Relaxed structures: ZnInF5

In ZnInF5, a fraction x of the Zn atoms was replaced by Hg. Every composition used one cell of 14 atoms with 2 of these sites, and the atoms and the lattice relaxed.

ZnInF5 (C2/c), relaxed in LDA (CP2K):
{"group": "C2/c", "cell": {"a": 8.606, "b": 6.449, "c": 7.253, "beta": 113.91}, "sites": [["F", "4e", 0, 0.1163, 0.25], ["F", "8f", 0.0195, 0.314, 0.9644], ["F", "8f", 0.2445, 0.0474, 0.635], ["In", "4e", 0, 0.4499, 0.25], ["Zn", "4a", 0, 0, 0]]}

ZnHgIn2F10 (P-1), relaxed in r2SCAN (our DFT code):
{"group": "P-1", "cell": {"a": 5.129, "b": 5.799, "c": 7.71, "alpha": 68.26, "beta": 74.69, "gamma": 75.39}, "sites": [["F", "2i", 0.1348, 0.345, 0.7955], ["F", "2i", 0.1436, 0.8466, 0.742], ["F", "2i", 0.2698, 0.2266, 0.3882], ["F", "2i", 0.3148, 0.7004, 0.4424], ["F", "2i", 0.4184, 0.718, 0.0329], ["Hg", "1a", 0, 0, 0], ["In", "2i", 0.4566, 0.535, 0.7249], ["Zn", "1b", 0, 0, 0.5]]}

HgInF5 (Cmcm), unstable to distortion according to a learned potential, relaxed in PBEsol (our DFT code):
{"group": "Cmcm", "cell": {"a": 7.271, "b": 8.329, "c": 6.745}, "sites": [["F", "4c", 0, 0.1774, 0.25], ["F", "8f", 0, 0.3575, 0.5517], ["F", "8g", 0.2119, 0.0771, 0.75], ["Hg", "4a", 0, 0, 0], ["In", "4c", 0, 0.4422, 0.25]]}

HgInF5 (Cmcm), unstable to distortion according to a learned potential, relaxed in r2SCAN (our DFT code):
{"group": "Cmcm", "cell": {"a": 7.266, "b": 8.166, "c": 6.81}, "sites": [["F", "4c", 0, 0.1777, 0.25], ["F", "8f", 0, 0.3549, 0.5513], ["F", "8g", 0.2138, 0.0767, 0.75], ["Hg", "4a", 0, 0, 0], ["In", "4c", 0, 0.4439, 0.25]]}

HgInF5 (Cmcm), unstable to distortion according to a learned potential, relaxed in LDA (CP2K):
{"group": "Cmcm", "cell": {"a": 7.123, "b": 8.013, "c": 6.798}, "sites": [["F", "4c", 0, 0.1775, 0.25], ["F", "8f", 0, 0.3515, 0.5502], ["F", "8g", 0.2096, 0.0824, 0.75], ["Hg", "4a", 0, 0, 0], ["In", "4c", 0, 0.4464, 0.25]]}
